Relaxed structures: Sn2S3Se

In Sn2S3Se, a fraction x of the Sn atoms was replaced by Ge. Every composition used one cell of 12 atoms with 4 of these sites, and the atoms and the lattice relaxed.

Sn2S3Se (P1), relaxed in r2SCAN (our DFT code):
12
Lattice="-2.735 -2.9676 -5.1094 -5.9075 2.9675 0.0189 3.1733 5.9366 -5.1295" pbc="T T T"
Sn 0.736 3.698 -8.325
Se -1.148 5.263 -7.675
Sn -3.032 3.698 -7.024
S -4.869 5.159 -6.445
S -2.734 2.255 -5.11
S -2.734 8.191 -5.111
S -6.508 2.19 -3.756
S -0.6 5.158 -3.776
Sn -2.436 3.697 -3.196
Se -4.321 5.262 -2.546
Sn -0.298 0.729 -1.914
S -2.135 2.19 -1.335

Sn2S3Se (P1), relaxed in r2SCAN+D3(BJ) (our DFT code):
12
Lattice="-2.948 -2.8423 -5.0765 -5.9659 2.8424 -0.1963 3.0197 5.6884 -4.8834" pbc="T T T"
Sn 0.447 3.543 -8.084
Se -1.438 5.131 -7.519
Sn -3.322 3.542 -6.955
S -5.199 4.944 -6.375
S -2.947 2.074 -5.079
S -2.946 7.761 -5.08
S -6.662 2.098 -3.977
S -0.695 4.942 -3.782
Sn -2.572 3.541 -3.202
Se -4.457 5.129 -2.637
Sn -0.375 0.698 -1.876
S -2.252 2.099 -1.297

Sn3GeS6Se2 (P1), relaxed in PBEsol (our DFT code):
12
Lattice="-2.6739 -2.8785 -4.971 -5.7508 2.8736 0.0085 3.0941 5.7763 -4.9967" pbc="T T T"
Ge 0.762 3.599 -8.074
Se -0.965 5.124 -7.554
Sn -2.915 3.619 -6.921
S -4.727 5.123 -6.311
S -2.729 2.123 -5.034
S -2.614 7.959 -4.812
S -0.566 4.997 -3.811
S -6.346 1.997 -3.603
Sn -2.411 3.59 -3.143
Se -4.279 5.187 -2.528
Sn -0.326 0.696 -1.777
S -2.182 2.139 -1.229

Sn3GeS6Se2 (P1), relaxed in r2SCAN+D3(BJ) (our DFT code):
12
Lattice="-2.7642 -2.8466 -4.98 -5.7977 2.8483 -0.0747 3.0458 5.7233 -4.9302" pbc="T T T"
Ge 0.654 3.567 -8.028
Se -1.081 5.078 -7.531
Sn -3.04 3.59 -6.929
S -4.854 5.095 -6.338
S -2.819 2.101 -5.047
S -2.718 7.875 -4.829
S -0.627 4.964 -3.817
S -6.457 1.992 -3.697
Sn -2.466 3.555 -3.161
Se -4.341 5.134 -2.558
Sn -0.361 0.682 -1.771
S -2.213 2.127 -1.241

SnGeS3Se (P1), relaxed in r2SCAN (our DFT code):
12
Lattice="-2.5484 -2.9125 -4.935 -5.6709 2.9123 0.1083 3.1349 5.8486 -5.0631" pbc="T T T"
Ge 0.853 3.642 -8.139
Se -0.887 5.128 -7.578
Sn -2.797 3.647 -6.799
S -4.571 5.218 -6.272
S -2.572 2.269 -4.82
S -2.566 8.105 -4.83
S -0.578 4.956 -3.653
S -6.255 2.031 -3.535
Ge -2.276 3.63 -3.086
Se -4.016 5.116 -2.525
Sn -0.254 0.723 -1.855
S -2.029 2.294 -1.327

SnGeS3Se (P1), relaxed in PBEsol (our DFT code):
12
Lattice="-2.5856 -2.8557 -4.89 -5.6381 2.847 0.0526 3.073 5.7251 -4.9556" pbc="T T T"
Ge 0.768 3.562 -8.008
Se -0.957 5.086 -7.491
Sn -2.845 3.567 -6.726
S -4.643 5.1 -6.169
S -2.599 2.156 -4.77
S -2.588 7.87 -4.777
S -6.217 1.97 -3.588
S -0.569 4.837 -3.647
Ge -2.295 3.551 -3.059
Se -4.02 5.075 -2.542
Sn -0.27 0.709 -1.829
S -2.068 2.242 -1.272

SnGeS3Se (P1), relaxed in r2SCAN+D3(BJ) (our DFT code):
12
Lattice="-2.657 -2.8274 -4.8939 -5.6748 2.8282 -0.016 3.0365 5.6944 -4.9108" pbc="T T T"
Ge 0.688 3.549 -7.975
Se -1.043 5.055 -7.463
Sn -2.944 3.551 -6.736
S -4.74 5.086 -6.203
S -2.674 2.148 -4.786
S -2.664 7.823 -4.803
S -6.306 1.972 -3.66
S -0.622 4.818 -3.661
Ge -2.339 3.53 -3.08
Se -4.07 5.036 -2.569
Sn -0.296 0.704 -1.826
S -2.092 2.239 -1.293

SnGeS3Se (P1), relaxed in LDA (CP2K):
12
Lattice="-2.7637 -2.7165 -4.8166 -5.65 2.7097 -0.1486 2.917 5.4731 -4.7029" pbc="T T T"
Ge 0.505 3.41 -7.73
Se -1.214 4.936 -7.297
Sn -3.088 3.409 -6.615
S -4.9 4.888 -6.068
S -2.765 1.988 -4.711
S -2.75 7.437 -4.728
S -6.322 1.875 -3.764
S -0.656 4.615 -3.633
Ge -2.397 3.387 -3.045
Se -4.116 4.913 -2.611
Sn -0.339 0.676 -1.781
S -2.151 2.155 -1.234

SnGe3S6Se2 (P1), relaxed in PBEsol (our DFT code):
12
Lattice="-2.4861 -2.8363 -4.8149 -5.5341 2.8402 0.1042 3.0451 5.6786 -4.9234" pbc="T T T"
Sn 0.772 3.54 -7.959
Se -1.115 5.058 -7.2
Ge -2.785 3.53 -6.545
S -4.508 4.831 -6.009
S -2.528 7.81 -4.995
S -2.423 2.217 -4.772
S -6.026 2.221 -3.558
S -0.515 4.956 -3.459
Ge -2.186 3.537 -2.98
Se -3.948 4.97 -2.318
Ge -0.218 0.697 -1.894
S -1.886 2.081 -1.305

SnGe3S6Se2 (P1), relaxed in r2SCAN+D3(BJ) (our DFT code):
12
Lattice="-2.5353 -2.8272 -4.8237 -5.5565 2.8272 0.0618 3.0178 5.6473 -4.8793" pbc="T T T"
Sn 0.717 3.513 -7.924
Se -1.177 5.013 -7.185
Ge -2.855 3.502 -6.544
S -4.566 4.808 -6.016
S -2.571 7.774 -4.99
S -2.478 2.203 -4.775
S -6.081 2.216 -3.589
S -0.555 4.936 -3.452
Ge -2.22 3.515 -2.99
Se -3.988 4.935 -2.351
Ge -0.238 0.693 -1.888
S -1.899 2.08 -1.312

Ge2S3Se (P1), relaxed in r2SCAN (our DFT code):
12
Lattice="-2.4106 -2.8525 -4.7812 -5.476 2.8526 0.1628 3.0658 5.7057 -4.9443" pbc="T T T"
Ge 0.895 3.55 -7.925
Se -0.878 4.953 -7.253
Ge -2.65 3.55 -6.582
S -4.298 4.972 -6.073
S -2.41 2.254 -4.781
S -2.41 7.96 -4.782
S -0.523 4.971 -3.49
S -5.999 2.119 -3.327
Ge -2.171 3.549 -2.981
Se -3.943 4.953 -2.309
Ge -0.239 0.697 -1.801
S -1.887 2.119 -1.292

Ge2S3Se (P1), relaxed in PBEsol (our DFT code):
12
Lattice="-2.4363 -2.802 -4.741 -5.4466 2.8021 0.1171 3.0111 5.6055 -4.8592" pbc="T T T"
Ge 0.826 3.488 -7.819
Se -0.931 4.929 -7.171
Ge -2.687 3.488 -6.522
S -4.357 4.88 -5.988
S -2.436 2.161 -4.742
S -2.435 7.765 -4.742
S -0.515 4.879 -3.495
S -5.962 2.077 -3.378
Ge -2.185 3.487 -2.961
Se -3.941 4.928 -2.312
Ge -0.251 0.685 -1.781
S -1.921 2.077 -1.247

Ge2S3Se (P1), relaxed in r2SCAN+D3(BJ) (our DFT code):
12
Lattice="-2.4775 -2.7906 -4.7454 -5.4649 2.7907 0.0793 2.9879 5.5823 -4.8254" pbc="T T T"
Ge 0.778 3.471 -7.794
Se -0.983 4.894 -7.158
Ge -2.744 3.471 -6.523
S -4.406 4.866 -6.003
S -2.477 2.157 -4.746
S -2.477 7.739 -4.746
S -0.548 4.866 -3.489
S -6.013 2.075 -3.41
Ge -2.21 3.471 -2.969
Se -3.971 4.894 -2.333
Ge -0.267 0.68 -1.777
S -1.929 2.075 -1.257

Ge2S3Se (P1), relaxed in LDA (CP2K):
12
Lattice="-2.5667 -2.6865 -4.6735 -5.4407 2.6866 -0.0375 2.8764 5.3776 -4.6398" pbc="T T T"
Ge 0.615 3.343 -7.576
Se -1.128 4.791 -6.994
Ge -2.87 3.342 -6.413
S -4.551 4.686 -5.88
S -2.565 2.009 -4.676
S -2.564 7.384 -4.678
S -6.022 1.996 -3.508
S -0.58 4.684 -3.472
Ge -2.26 3.341 -2.938
Se -4.003 4.789 -2.356
Ge -0.305 0.653 -1.737
S -1.985 1.997 -1.205
